Computed properties of HgZn3S2Te2 (Cm)

The starting structure is that of ZnTe (F-43m), with 1/4 of the Zn replaced by Hg and 1/2 of the Te replaced by S in one ordered arrangement.

Method
Structure relaxed by PBEsol in the program VASP. Relaxed separately: the machine-learned potential MACE-MPA-0+D3(BJ).

Computing times, on virtual CPUs of a shared Intel Xeon server
Method | k-points | One run
PBEsol (VASP) | 6×6×4 | 3.9 min on 1 CPU
LAK (VASP) | 6×6×4 | 6.1 min on 8 CPUs
MACE-MPA-0+D3(BJ) | n/a | under 1 s on 1 CPU
One run is the wall time to compute the 8-atom cell from scratch, at fixed geometry with those k-points, plus any analysis of its bands, orbitals and charges, which differs between methods.

The formation energy's elemental references include the S8 molecule.

Properties
Method | Formation energy (eV/atom) | Bulk modulus (GPa) | Shear modulus (GPa)
PBEsol | −0.395 | 55 | 21
MACE-MPA-0+D3(BJ) | −0.414 | 49 | 15

Stability
At 0 K, PBEsol finds no imaginary vibration at the zone centre.

Structure
data_HgZn3S2Te2
_symmetry_space_group_name_H-M 'Cm'
_symmetry_Int_Tables_number 8
_cell_length_a 13.801
_cell_length_b 4.107
_cell_length_c 7.151
_cell_angle_alpha 90
_cell_angle_beta 99.78
_cell_angle_gamma 90
loop_
_atom_site_label
_atom_site_fract_x
_atom_site_fract_y
_atom_site_fract_z
S1 0.1901 0 0.0643
S2 0.6742 0 0.5583
Zn1 0.1352 0 0.3762
Zn2 0.641 0 0.8839
Zn3 0.3597 0 0.1209
Te1 0.9416 0 0.2966
Te2 0.4486 0 0.8337
Hg1 0.8596 0 0.6162

Hg has 1 S at 2.52 and 3 Te at 2.72 to 2.74 Å.